Crystal record: Rb3Co2Ta3O12 (P-62m)

The starting structure is that of K3B2Ta3O12 (P-62m), with B replaced by Co, and K replaced by Rb.

VASP relaxed the atoms and the lattice in PBE+U, with PBE PAW potentials (O, Co, Rb_sv, Ta_pv), a 520 eV cutoff, Gaussian smearing of 0.05 eV, U = 3.32 eV on Co d and 3×3×6 k-points along the computed cell's own vectors. r2SCAN was run once at that geometry, with no U, from the same starting spins. The spins are collinear and spin–orbit coupling is left out, so no moment has an orbital part. An atom's moment is the part within a sphere round it, so the atoms' moments needn't add up to the cell's. In a test, such moments on V to Ni lay typically 0.2 to 0.4 μB from measured ordered moments. In a test, a search of spin orders like the one below ended with antiparallel spins for three in four known antiferromagnets, and with parallel ones for seven in eight ferromagnets.

Computing times, on virtual CPUs of a shared server
Method | k-points | Work | Runs | Total CPU time
PBE+U (VASP) | 3×3×6 | 1 cell of 20 atoms, relaxed | 15 | 2.7 h
r2SCAN (VASP) | 3×3×6 | 1 cell of 20 atoms, fixed geometry | 1 | 56 min
A total includes any relaxation, mostly from another method's geometry, and further runs for band edges, spin states, other properties or references, whose cells and meshes can differ.

The PBE+U formation energy is against the pure elements, each relaxed by the same method but with no U on Co. It includes the fitted corrections of Wang et al. (2021) that the Materials Project uses: −0.687 eV for each O and −1.638 eV for each Co. In a test on known compounds, such values lay typically 0.05 eV per atom from measured enthalpies, and over 0.18 in one case of ten. It doesn't show whether the crystal is stable against other compounds.

The crystal is hexagonal (P-62m). Its 20-atom cell in extended XYZ format, in Å:
20
Lattice="9.5956 0 0 -4.7978 8.3101 0 0 0 3.9482" pbc="T T T"
O 5.363 4.427 0
O 1.152 6.857 0
O -1.717 5.879 0
O 0.565 3.884 0
O 3.081 2.431 0
O 5.95 1.453 0
O 7.257 0 1.974
O 1.169 2.025 1.974
O -3.629 6.285 1.974
O 1.613 0 0
O 3.991 6.913 0
O -0.807 1.397 0
Co 0 5.54 0
Co 4.798 2.77 0
Rb 3.836 0 1.974
Rb 2.88 4.988 1.974
Rb -1.918 3.322 1.974
Ta 7.404 0 0
Ta 1.096 1.898 0
Ta -3.702 6.412 0

Spin moments in μB, in the same order of atoms:
PBE+U: −0.26 0.26 0.26 0.26 −0.26 −0.26 0.00 0.00 0.00 0.00 0.00 0.00 2.86 −2.86 0.00 0.00 0.00 0.00 0.00 0.00
r2SCAN: −0.30 0.30 0.30 0.30 −0.30 −0.30 0.00 0.00 0.00 0.00 0.00 0.00 2.81 −2.81 0.00 0.00 0.00 0.00 0.00 0.00

Property | Method and value
Net spin moment of the 20-atom cell | PBE+U gives 0.00 μB, r2SCAN gives 0.00 μB
Formation energy | PBE+U gives −2.565 eV/atom
Volume | PBE+U gives 15.74 Å³ per atom

In PBE+U the state given has antiparallel spins that cancel, and a gap at the computed k-points. Its spins started with sizes of 0.6 μB on Co. The crystal was first relaxed from a start with parallel spins, and one other pattern of signs was then tried at that geometry. That lay 4 meV per atom of Co below the first state, so it was relaxed in its turn and is the one given. The first had parallel spins, with a net moment of 8.00 μB for this cell. So small a difference leaves the true order open. The relaxation kept the symmetry of the atoms and their starting spins. Any distortions of under 0.02 Å were then averaged out.